Relaxed structures: SiO2

In SiO2, every Si atom was replaced by C or Ge. Each began in the structure of SiO2, and the atoms and the lattice relaxed within its symmetry.

GeO2 (C2), relaxed in PBEsol (GPAW) (doubtful):
{"group": "C2", "cell": {"a": 7.857, "b": 12.741, "c": 5.164, "beta": 114.13}, "sites": [["Ge", "2a", 0, 0.4094, 0], ["Ge", "2b", 0, 0.2599, 0.5], ["Ge", "4c", 0.1308, 0.6144, 0.3102], ["O", "2a", 0, 0.689, 0], ["O", "2b", 0, 0.5756, 0.5], ["O", "4c", 0.1031, 0.3334, 0.8155], ["O", "4c", 0.1738, 0.1836, 0.4544], ["O", "4c", 0.1916, 0.4906, 0.2113]]}
